Relaxed structures: Nb3AlC2

One point defect at a time was put into Nb3AlC2: Al vacancy; Nb vacancy (3-fold site). The perfect cell has 48 atoms. Its lattice was held, and the atoms relaxed.

Nb3AlC2 (P63/mmc), relaxed in r2SCAN+D3(BJ):
{"group": "P6_3/mmc", "cell": {"a": 3.103, "c": 19.105}, "sites": [["Al", "2b", 0, 0, 0.25], ["C", "4f", "1/3", "2/3", 0.069], ["Nb", "2a", 0, 0, 0], ["Nb", "4f", "1/3", "2/3", 0.6337]]}

A neutral Al vacancy in Nb3AlC2 (P63/mmc), 48-atom cell, relaxed in r2SCAN:
{"group": "P-6m2", "cell": {"a": 6.232, "c": 19.19}, "sites": [["Al", "1a", 0, 0, 0], ["Al", "3j", 0.5001, 0.0001, 0], ["Al", "3k", 0.0086, 0.5043, 0.5], ["C", "2h", "1/3", "2/3", 0.323], ["C", "2i", "2/3", "1/3", 0.1824], ["C", "6n", 0.1667, 0.3334, 0.1822], ["C", "6n", 0.3346, 0.1673, 0.3211], ["Nb", "2g", 0, 0, 0.2517], ["Nb", "2h", "1/3", "2/3", 0.1179], ["Nb", "2i", "2/3", "1/3", 0.3849], ["Nb", "6n", 0.1658, 0.3315, 0.3842], ["Nb", "6n", 0.3336, 0.1668, 0.118], ["Nb", "6n", 0.5002, 0.0003, 0.2523]]}

A neutral Al vacancy in Nb3AlC2 (P63/mmc), 48-atom cell, relaxed in PBEsol:
{"group": "P-6m2", "cell": {"a": 6.195, "c": 19.07}, "sites": [["Al", "1a", 0, 0, 0], ["Al", "3j", 0.5001, 0.0002, 0], ["Al", "3k", 0.0058, 0.5029, 0.5], ["C", "2h", "1/3", "2/3", 0.3229], ["C", "2i", "2/3", "1/3", 0.1823], ["C", "6n", 0.1667, 0.3334, 0.1822], ["C", "6n", 0.3342, 0.1671, 0.3212], ["Nb", "2g", 0, 0, 0.2518], ["Nb", "2h", "1/3", "2/3", 0.1182], ["Nb", "2i", "2/3", "1/3", 0.3842], ["Nb", "6n", 0.1661, 0.3321, 0.384], ["Nb", "6n", 0.3336, 0.1668, 0.1184], ["Nb", "6n", 0.5001, 0.0001, 0.2521]]}

A neutral Al vacancy in Nb3AlC2 (P63/mmc), 48-atom cell, relaxed in r2SCAN+D3(BJ):
{"group": "P-6m2", "cell": {"a": 6.205, "c": 19.105}, "sites": [["Al", "1a", 0, 0, 0], ["Al", "3j", 0.5001, 0.0002, 0], ["Al", "3k", 0.0088, 0.5044, 0.5], ["C", "2h", "1/3", "2/3", 0.3233], ["C", "2i", "2/3", "1/3", 0.1824], ["C", "6n", 0.1667, 0.3334, 0.1822], ["C", "6n", 0.3346, 0.1673, 0.3214], ["Nb", "2g", 0, 0, 0.2519], ["Nb", "2h", "1/3", "2/3", 0.1176], ["Nb", "2i", "2/3", "1/3", 0.3856], ["Nb", "6n", 0.1656, 0.3312, 0.385], ["Nb", "6n", 0.3336, 0.1668, 0.1177], ["Nb", "6n", 0.5001, 0.0002, 0.2525]]}

A neutral Nb vacancy (3-fold site) in Nb3AlC2 (P63/mmc), 48-atom cell, relaxed in r2SCAN:
{"group": "P3m1", "cell": {"a": 6.232, "c": 19.19}, "sites": [["Al", "1c", "2/3", "1/3", 0.2528], ["Al", "1c", "2/3", "1/3", 0.7493], ["Al", "3d", 0.1597, 0.3195, 0.2524], ["Al", "3d", 0.1672, 0.3345, 0.7492], ["C", "1a", 0, 0, 0.5682], ["C", "1a", 0, 0, 0.931], ["C", "1b", "1/3", "2/3", 0.0698], ["C", "1b", "1/3", "2/3", 0.428], ["C", "3d", 0.0007, 0.5003, 0.5684], ["C", "3d", 0.3345, 0.1672, 0.0697], ["C", "3d", 0.3372, 0.1686, 0.4297], ["C", "3d", 0.5002, 0.0003, 0.931], ["Nb", "1a", 0, 0, 0.1335], ["Nb", "1b", "1/3", "2/3", 0.6306], ["Nb", "1b", "1/3", "2/3", 0.8668], ["Nb", "1c", "2/3", "1/3", 0], ["Nb", "1c", "2/3", "1/3", 0.5052], ["Nb", "3d", 0.1656, 0.3312, 0.4968], ["Nb", "3d", 0.1667, 0.3334, 0.0007], ["Nb", "3d", 0.3323, 0.1661, 0.6315], ["Nb", "3d", 0.333, 0.1665, 0.8666], ["Nb", "3d", 0.5001, 0.0002, 0.1332], ["Nb", "3d", 0.5037, 0.0074, 0.3701]]}

A neutral Nb vacancy (3-fold site) in Nb3AlC2 (P63/mmc), 48-atom cell, relaxed in r2SCAN+D3(BJ):
{"group": "P3m1", "cell": {"a": 6.205, "c": 19.105}, "sites": [["Al", "1c", "2/3", "1/3", 0.2528], ["Al", "1c", "2/3", "1/3", 0.7492], ["Al", "3d", 0.1591, 0.3182, 0.2526], ["Al", "3d", 0.1673, 0.3347, 0.7492], ["C", "1a", 0, 0, 0.5683], ["C", "1a", 0, 0, 0.931], ["C", "1b", "1/3", "2/3", 0.07], ["C", "1b", "1/3", "2/3", 0.4278], ["C", "3d", 0.0006, 0.5003, 0.5684], ["C", "3d", 0.3346, 0.1673, 0.0698], ["C", "3d", 0.3364, 0.1682, 0.4293], ["C", "3d", 0.5002, 0.0003, 0.9309], ["Nb", "1a", 0, 0, 0.1339], ["Nb", "1b", "1/3", "2/3", 0.6309], ["Nb", "1b", "1/3", "2/3", 0.8664], ["Nb", "1c", "2/3", "1/3", 0.0001], ["Nb", "1c", "2/3", "1/3", 0.505], ["Nb", "3d", 0.1656, 0.3312, 0.4967], ["Nb", "3d", 0.1667, 0.3334, 0.0007], ["Nb", "3d", 0.3324, 0.1662, 0.6319], ["Nb", "3d", 0.333, 0.1665, 0.8661], ["Nb", "3d", 0.5, 0.0001, 0.1338], ["Nb", "3d", 0.5035, 0.007, 0.3695]]}
